Relaxed structures: MoNbSe4

In MoNbSe4, one Mo atom in 4 was replaced by W or Bi. All runs used one cell of 24 atoms, in which the atoms and the lattice relaxed.

W substituting for Mo in MoNbSe4 (P-6m2), 1 in 4, relaxed in PBE+D3(BJ) (VASP):
{"group": "P-6m2", "cell": {"a": 6.698, "c": 12.608}, "sites": [["Mo", "3k", 0.0009, 0.5005, 0.5], ["Nb", "1c", "1/3", "2/3", 0], ["Nb", "3j", 0.3333, 0.1667, 0], ["Se", "2g", 0, 0, 0.1355], ["Se", "2h", "1/3", "2/3", 0.369], ["Se", "6n", 0.0001, 0.5, 0.1355], ["Se", "6n", 0.3334, 0.1667, 0.3691], ["W", "1b", 0, 0, 0.5]]}

Bi substituting for Mo in MoNbSe4 (P-6m2), 1 in 4, relaxed in PBE+D3(BJ) (VASP):
{"group": "P-6m2", "cell": {"a": 6.911, "c": 12.4}, "sites": [["Bi", "1b", 0, 0, 0.5], ["Mo", "3k", 0.5054, 0.0109, 0.5], ["Nb", "1c", "1/3", "2/3", 0], ["Nb", "3j", 0.3329, 0.1665, 0], ["Se", "2g", 0, 0, 0.1349], ["Se", "2h", "1/3", "2/3", 0.3732], ["Se", "6n", 0.0006, 0.5003, 0.1343], ["Se", "6n", 0.3653, 0.1826, 0.3611]]}
